Crystal record: Na2MnNiF7 (Imma)

The starting structure is that of Na2NiVF7 (Imma), with V replaced by Mn.

Method
VASP relaxed the atoms and the lattice in PBE+U, with PBE PAW potentials (F, Na_pv, Mn_pv, Ni_pv), a 520 eV cutoff, Gaussian smearing of 0.05 eV, U = 3.9 eV on Mn d, U = 6.2 eV on Ni d and 4×4×4 k-points along the computed cell's own vectors. r2SCAN was run once at that geometry, with no U, from the same starting spins. The spins are collinear and spin–orbit coupling is left out, so no moment has an orbital part. An atom's moment is the part within a sphere round it, so the atoms' moments needn't add up to the cell's. In a test, such moments on V to Ni lay typically 0.2 to 0.4 μB from measured ordered moments. In a test, a search of spin orders like the one below ended with antiparallel spins for three in four known antiferromagnets, and with parallel ones for seven in eight ferromagnets.

Computing times, on virtual CPUs of a shared Intel Xeon server
Method | k-points | Work | Runs | Total CPU time
PBE+U (VASP) | 4×4×4 | 1 cell of 22 atoms, relaxed | 12 | 12 h
r2SCAN (VASP) | 4×4×4 | 1 cell of 22 atoms, fixed geometry | 1 | 1.7 h
A total includes any relaxation, mostly from another method's geometry, and further runs for band edges, spin states, other properties or references, whose cells and meshes can differ.

A machine-learned potential finds that the relaxed structure, once disturbed, distorts and gains about 8 meV per atom or more. The PBE+U formation energy is against the pure elements, each relaxed by the same method but with no U on Mn or Ni. It includes the fitted corrections of Wang et al. (2021) that the Materials Project uses: −0.462 eV for each F, −1.668 eV for each Mn and −2.541 eV for each Ni. In a test on known compounds, such values lay typically 0.05 eV per atom from measured enthalpies, and over 0.18 in one case of ten. It doesn't show whether the crystal is stable against other compounds.

Results
Net spin moment of the 22-atom cell: PBE+U gives 4.00 μB, r2SCAN gives 4.00 μB
Formation energy: PBE+U gives −2.766 eV/atom
Volume: PBE+U gives 13.08 Å³ per atom

In PBE+U the state given has antiparallel spins that don't cancel, and a gap at the computed k-points. Its spins started with sizes of 5 μB on Mn and 1 μB on Ni. The crystal was first relaxed from a start with parallel spins, and two other patterns of signs were then tried at that geometry. The lower lay 8 meV per atom of Mn or Ni below the first state, so it was relaxed in its turn and is the one given. The first had parallel spins, with a net moment of 12.00 μB for this cell. So small a difference leaves the true order open. The relaxation kept the symmetry of the atoms and their starting spins. Any distortions of under 0.02 Å were then averaged out.

Structure
The crystal is orthorhombic (Imma). Its 22-atom cell in POSCAR format:
Na2MnNiF7
1.0
-3.7006 5.2295 3.717
3.7006 -5.2295 3.717
3.7006 5.2295 -3.717
F Na Mn Ni
14 4 2 2
Direct
0.4029 0.1529 0.25
0.5971 0.8471 0.75
0.139 0.7238 0.4153
0.861 0.2762 0.5847
0.1915 0.2762 0.9153
0.8085 0.7238 0.0847
0.8248 0.236 0.1762
0.1752 0.3514 0.4113
0.4402 0.3514 0.6762
0.5598 0.236 0.9113
0.1752 0.764 0.8238
0.8248 0.6486 0.5887
0.5598 0.6486 0.3238
0.4402 0.764 0.0887
0 0.5 0
0 0 0.5
0 0 0
0.5 0 0.5
0.5 0.5 0
0 0.5 0.5
0.5 0 0
0.5 0.5 0.5

Spin moments in μB, in the same order of atoms:
PBE+U: −0.05 −0.05 −0.02 −0.02 −0.02 −0.02 0.00 0.00 0.00 0.00 0.00 0.00 0.00 0.00 0.00 0.00 0.00 0.00 3.82 3.82 −1.84 −1.84
r2SCAN: −0.07 −0.07 −0.01 −0.01 −0.01 −0.01 0.00 0.00 0.00 0.00 0.00 0.00 0.00 0.00 0.00 0.00 0.00 0.00 3.75 3.75 −1.77 −1.77